Crystal record: NbCr2SeS5 (Cm)

NbCr2SeS5 was built from NbCr2Se6 (C2/m) by replacing 83.3% of the Se by S in an ordered pattern.

How was it computed?
r2SCAN+rVV10: meta-GGA DFT (VASP), gave the structure
rev-vdW-DF2: plane-wave DFT (VASP), relaxed for itself

Computing times, on virtual CPUs of a shared AMD EPYC server
Method | k-points | One run
r2SCAN+rVV10 (VASP) | 9×4×9 | not given
rev-vdW-DF2 (VASP) | 9×4×9 | not given
HSE06 (VASP) | 5×2×5 | not given
PBEsol+DMFT (w2dynamics) | 10×10×4 | 17 min on 16 CPUs
One run is the wall time to compute the 9-atom cell from scratch, at fixed geometry with those k-points, plus any analysis of its bands, orbitals and charges, which differs between methods. DMFT's k-points and times are for primitive cells, which can have fewer atoms, and one run covers its bands and all the iterations of its loop.

r2SCAN+rVV10 tends to overstate a metal's moments. The formation energy's elemental references include the S8 molecule. The density of states is a broadened average over interpolated bands, and can be 20% or more from the value at the Fermi level itself. The spins were started parallel, and another order may lie lower.

Where are the atoms?
{"space_group": "Cm (No. 8)", "abc_angstrom": [12.76, 3.414, 8.159], "angles": [90, 106.28, 90], "sites": [["Cr", "2a", 0.6664, 0, 0.3188], ["Cr", "2a", 0.3391, 0, 0.6738], ["S", "2a", 0.8048, 0, 0.8621], ["S", "2a", 0.1966, 0, 0.1402], ["S", "2a", 0.852, 0, 0.4816], ["Se", "2a", 0.14, 0, 0.5308], ["S", "2a", 0.532, 0, 0.8001], ["S", "2a", 0.4726, 0, 0.199], ["Nb", "2a", 0.9964, 0, 0.9935]]}

What does the calculation predict?
Property | r2SCAN+rVV10 | rev-vdW-DF2
Formation energy (eV/atom) | −0.965 | −0.827
Spin moment per atom (μB) | 0.57 | 0.52
Volume per atom (Å³) | 18.95 | 18.14
Density of states within 0.4 eV of E_F (states/eV per atom) | 0.37 | 0.54

It has no band gap in r2SCAN+rVV10, and the states at the Fermi level are mainly Cr d and S p. Dynamical mean-field theory (PBEsol+DMFT in w2dynamics; U = 4.5 eV and J = 0.7 eV on Cr d; U = 3 eV and J = 0.48 eV on Nb d; a static U of 3 eV on S p and 3 eV on Se p) describes the paramagnet at 600 K. Such results depend on U and J, and some true Mott insulators stay metals. The paramagnet is a bad metal, in which d electrons of Cr scatter too strongly to form quasiparticles, so it has no mass enhancement. It has unscreened d moments of up to 2.8 μB.

What is known of its stability?
Its r2SCAN+rVV10 energy of mixing from NbCr2Se6 and NbCr2S6 in the C2/m structure is −7 meV/atom.